Relaxed structures: YSc2N3

In YSc2N3, one N atom in 15 (site 2 of 2) was replaced by C, O or S. All runs used one cell of 30 atoms, in which the atoms and the lattice relaxed.

C substituting for N (site 2 of 2) in YSc2N3 (C2/m), 1 in 15, spin-polarized, relaxed in PBEsol (VASP):
30
Lattice="-4.8847 -2.3149 -4.8969 -4.8847 -2.3149 4.8969 -6.5229 4.6507 0" pbc="T T T"
Sc -9.786 0.033 -3.253
Sc -6.513 -0.004 -3.252
N -6.502 -2.309 -3.175
N -9.78 2.328 -3.177
Sc -4.882 -2.313 -1.65
N -11.416 0.028 -1.713
N -8.139 0.017 -1.717
N -4.888 0.006 -1.727
Sc -8.117 -2.32 -1.629
Sc -8.149 2.332 -1.645
N -13.022 -2.302 -0.004
N -9.772 -2.309 0.023
N -6.523 -2.315 -0.004
Y -13.034 0.017 0.001
Y -9.779 0.007 -0.008
Y -6.531 0.017 -0.017
Y -3.245 -0.005 -0.017
N -9.767 2.326 -0.006
N -6.531 2.337 -0.006
Sc -8.147 -2.298 1.645
Sc -11.397 2.316 1.644
Sc -8.149 2.332 1.645
N -11.403 0.02 1.72
N -8.159 0.007 1.722
C -4.888 0.006 1.728
N -6.521 -2.319 3.18
Sc -9.778 0.01 3.247
N -9.767 2.32 3.184
Sc -6.543 0.018 3.268
Y -4.881 -2.309 4.889

O substituting for N (site 2 of 2) in YSc2N3 (C2/m), 1 in 15, relaxed in PBEsol (VASP):
30
Lattice="-4.8637 -2.316 -4.8746 -4.8637 -2.316 4.8746 -6.4849 4.6317 0" pbc="T T T"
N -6.5 -2.31 -3.16
Sc -6.485 -0.008 -3.236
Sc -9.732 0.067 -3.239
N -9.726 2.291 -3.161
N -11.34 -0.021 -1.721
N -8.101 -0.007 -1.711
N -4.864 0 -1.707
Sc -8.073 -2.321 -1.611
Sc -4.862 -2.31 -1.635
Sc -8.106 2.316 -1.633
N -9.727 -2.316 -0.019
N -6.49 -2.313 -0.006
Y -12.97 0 -0.007
Y -9.724 -0.006 -0.005
Y -6.491 0.005 -0.008
Y -3.236 -0.005 -0.008
N -9.741 2.322 0.007
N -6.471 2.31 0.007
Sc -8.106 -2.308 1.639
Sc -11.344 2.249 1.636
Sc -8.106 2.316 1.637
N -11.35 0.024 1.713
N -8.091 -0.006 1.715
O -4.864 0 1.704
N -6.49 -2.309 3.163
Sc -9.729 -0.006 3.24
N -9.736 2.337 3.154
Sc -6.518 0.005 3.263
Y -4.867 -2.31 4.87
N -8.101 -0.003 4.869

S substituting for N (site 2 of 2) in YSc2N3 (C2/m), 1 in 15, relaxed in PBEsol (VASP):
30
Lattice="-4.9295 -2.3316 -4.9296 -4.9295 -2.3316 4.9296 -6.5788 4.6761 0" pbc="T T T"
Sc -6.561 -0.009 -3.28
Sc -9.882 0.169 -3.283
N -6.56 -2.329 -3.191
N -9.867 2.345 -3.206
Sc -4.913 -2.322 -1.655
N -11.521 0.017 -1.722
N -8.224 0.035 -1.744
N -4.931 0.004 -1.726
Sc -8.221 2.342 -1.66
Sc -8.046 -2.36 -1.558
Y -6.656 0.033 -0.095
Y -3.207 -0.025 -0.095
N -6.562 -2.335 -0.002
Y -13.15 0.01 0.001
Y -9.866 -0.015 -0.025
N -9.861 2.329 -0.007
N -3.301 2.343 -0.002
N -6.58 2.355 -0.007
N -9.861 -2.328 0.058
Sc -8.231 -2.314 1.65
Sc -11.489 2.184 1.647
N -11.504 0.007 1.724
N -8.232 0.005 1.739
Sc -8.221 2.342 1.655
S -4.931 0.004 1.771
N -6.568 -2.359 3.185
N -9.85 2.335 3.208
Sc -9.879 -0.002 3.274
Sc -6.746 0.037 3.371
Y -4.926 -2.308 4.905
